Ba2P (Fd-3m)

The starting structure is a calculated one, made by putting other elements into a structure from the Materials Project or the Crystallography Open Database and relaxing it with the learned potential PET-OMat.

How was it computed?
The geometry is from r2SCAN (our DFT code, 500 eV cutoff) under symmetry constraints. Values from PBEsol (our DFT code) and the machine-learned potential PET-OMAD-S follow a separate relaxation.

Computing times, on virtual CPUs of a shared AMD EPYC server
Method | k-points | One run
r2SCAN (our DFT code) | 4×4×4 | 75 s on 1 CPU
r2SCAN (GPAW) | 4×4×4 | not given
PBEsol (our DFT code) | 4×4×4 | 36 s on 1 CPU
MS-PBEl (VASP) | 4×4×4 | not given
r2SCAN+D3(BJ)-ATM+SOC (our DFT code) | 4×4×4 | 62 s on 2 CPUs
HISS (our DFT code) | 2×2×2 | 1.8 min on 1 CPU
HSE06 (VASP) | 2×2×2 | not given
PET-OMAD-S | n/a | under 1 s on 1 CPU
One run is the wall time to compute the 12-atom cell from scratch, at fixed geometry with those k-points, plus any analysis of its bands, orbitals and charges, which differs between methods. Semilocal runs correct the energies, forces and stresses of HISS (our DFT code) and HSE06 (VASP) for a coarse k-mesh, and a single run's time leaves them out.

The formation energy's elemental references include orthorhombic P.

Where are the atoms?
The crystal is cubic, Fd-3m (No. 227, origin choice 1), with a = 13.391 Å. Its sites are P 16c (0.1250, 0.1250, 0.1250); Ba 32e (0.1364, 0.1364, 0.3636). Ba has 3 P at 3.20 Å.

What does the calculation predict?
Property | Method and value
Formation energy (eV/atom) | r2SCAN gives −1.035, PBEsol gives −0.844, PET-OMAD-S gives −0.809
Volume per atom (Å³) | r2SCAN gives 50.03, PBEsol gives 46.92, PET-OMAD-S gives 46.79
Bulk modulus (GPa) | PBEsol gives 15, PET-OMAD-S gives 29
Shear modulus (GPa) | PBEsol gives 7, PET-OMAD-S gives 25
Debye temperature from elasticity (K) | PBEsol gives 128, PET-OMAD-S gives 237
Highest TO phonon at Γ (cm⁻¹) | PBEsol gives 221, PET-OMAD-S gives 224

It has no band gap in r2SCAN. It has none in HISS or HSE06 either.

What is known of its stability?
At 0 K, PBEsol finds no imaginary vibration at the zone centre.